Crystal record: Hf2WSi6 (C222)

This crystal was built from Hf2MoSi6 (C222; itself made from Ti2WSi6 by substitution) by replacing Mo by W.

Structure relaxed by r2SCAN in our DFT code. Relaxed separately: PBEsol (our DFT code) and the machine-learned potential SevenNet-0.

Computing times, on virtual CPUs of a shared AMD EPYC server
Method | k-points | One run
r2SCAN (our DFT code) | 7×7×5 | 73 s on 1 CPU
PBEsol (our DFT code) | 7×7×5 | 35 s on 1 CPU
rMS-RPBEl (VASP) | 7×7×5 | not given
rSCAN (GPAW) | 7×7×5 | not given
HSE06 (our DFT code) | 7×7×5 | 1.8 min on 4 CPUs
HISS (our DFT code) | 7×7×5 | 1.7 min on 4 CPUs
SevenNet-0 | n/a | under 1 s on 1 CPU
One run is the wall time to compute the 9-atom cell from scratch, at fixed geometry with those k-points, plus any analysis of its bands, orbitals and charges, which differs between methods.

The resistivity is only the part that phonons cause in a perfect, ordered crystal, by the Boltzmann equation with harmonic phonons and no thermal expansion. In tests, half of 74 compounds measured 1.1 to 2 times r2SCAN's value, or 1.2 to 2.1 times PBEsol's, in part from their defects. A quarter measured more, carbides often several times as much, and a few about a third less than was computed. Spin-orbit coupling is left out, and can matter with Hf or W: in tests with Ta, W, Re, Ir and Pt, leaving it out put the resistivity 4 to 36% low. The mean over directions is the inverse of the mean conductivity, and is near a polycrystal's value.

Orthorhombic, C222 (No. 21), with a = 4.803 Å, b = 8.444 Å, c = 6.650 Å
Si 4g (0, 0.163, 0), 8l (0.235, 0.077, 0.674)
W 2b (0, 1/2, 0)
Hf 4k (1/4, 1/4, 0.335)

Method | Formation energy (eV/atom) | Volume per atom (Å³) | Resistivity from phonons at 300 K (mean over directions), in μΩ cm | Bulk modulus (GPa)
r2SCAN | −0.396 | 14.98 | 17.8 | n/a
PBEsol | −0.540 | 14.82 | 17.4 | 172
SevenNet-0 | −0.494 | 15.15 | n/a | 171

It has no band gap in r2SCAN, and the states at the Fermi level are mainly Hf d, Si p and W d. It has none in HSE06 or HISS either.

At 0 K, r2SCAN finds no imaginary vibration in a supercell of 162 atoms.